Relaxed structures: Y2HfP3

One point defect at a time was put into Y2HfP3: Y vacancy; He interstitial. The perfect cell has 24 atoms. Its lattice was held, and the atoms relaxed.

A neutral Y vacancy in Y2HfP3 (P-3m1), 24-atom cell, relaxed in r2SCAN:
{"group": "P3m1", "cell": {"a": 7.773, "c": 9.601}, "sites": [["Hf", "1c", "2/3", "1/3", 0.0025], ["Hf", "3d", 0.1646, 0.3292, 0.0032], ["P", "1a", 0, 0, 0.8498], ["P", "1b", "1/3", "2/3", 0.1509], ["P", "1c", "2/3", "1/3", 0.4998], ["P", "3d", 0.0006, 0.5003, 0.8496], ["P", "3d", 0.1663, 0.3326, 0.5005], ["P", "3d", 0.333, 0.1665, 0.1493], ["Y", "1b", "1/3", "2/3", 0.6676], ["Y", "3d", 0.0023, 0.5011, 0.3323], ["Y", "3d", 0.3297, 0.1648, 0.6658]]}

A neutral Y vacancy in Y2HfP3 (P-3m1), 24-atom cell, relaxed in PBEsol:
{"group": "P3m1", "cell": {"a": 7.684, "c": 9.485}, "sites": [["Hf", "1a", 0, 0, 0.0035], ["Hf", "3d", 0.0032, 0.5016, 0.0024], ["P", "1a", 0, 0, 0.5], ["P", "1b", "1/3", "2/3", 0.8487], ["P", "1c", "2/3", "1/3", 0.1517], ["P", "3d", 0.004, 0.502, 0.499], ["P", "3d", 0.1683, 0.3366, 0.1516], ["P", "3d", 0.3338, 0.1669, 0.8487], ["Y", "1c", "2/3", "1/3", 0.6674], ["Y", "3d", 0.168, 0.336, 0.6678], ["Y", "3d", 0.3351, 0.1676, 0.3311]]}

A neutral He interstitial in Y2HfP3 (P-3m1), 24-atom cell, relaxed in r2SCAN:
{"group": "P3m1", "cell": {"a": 7.773, "c": 9.601}, "sites": [["He", "1a", 0, 0, 0.399], ["Hf", "1b", "1/3", "2/3", 0.0003], ["Hf", "3d", 0.334, 0.167, 0.9991], ["P", "1a", 0, 0, 0.1421], ["P", "1b", "1/3", "2/3", 0.4998], ["P", "1c", "2/3", "1/3", 0.85], ["P", "3d", 0.1672, 0.3344, 0.8498], ["P", "3d", 0.3392, 0.1696, 0.5036], ["P", "3d", 0.5002, 0.0004, 0.151], ["Y", "1a", 0, 0, 0.6794], ["Y", "1c", "2/3", "1/3", 0.3292], ["Y", "3d", 0.1686, 0.3373, 0.3268], ["Y", "3d", 0.5001, 0.0001, 0.6742]]}

A neutral He interstitial in Y2HfP3 (P-3m1), 24-atom cell, relaxed in PBEsol:
{"group": "P3m1", "cell": {"a": 7.684, "c": 9.485}, "sites": [["He", "1a", 0, 0, 0.3988], ["Hf", "1b", "1/3", "2/3", 0.0005], ["Hf", "3d", 0.3343, 0.1671, 0.9989], ["P", "1a", 0, 0, 0.1424], ["P", "1b", "1/3", "2/3", 0.4998], ["P", "1c", "2/3", "1/3", 0.849], ["P", "3d", 0.1673, 0.3346, 0.8492], ["P", "3d", 0.3392, 0.1696, 0.5038], ["P", "3d", 0.5003, 0.0007, 0.1517], ["Y", "1a", 0, 0, 0.68], ["Y", "1c", "2/3", "1/3", 0.3289], ["Y", "3d", 0.0001, 0.5001, 0.6746], ["Y", "3d", 0.1685, 0.337, 0.3265]]}
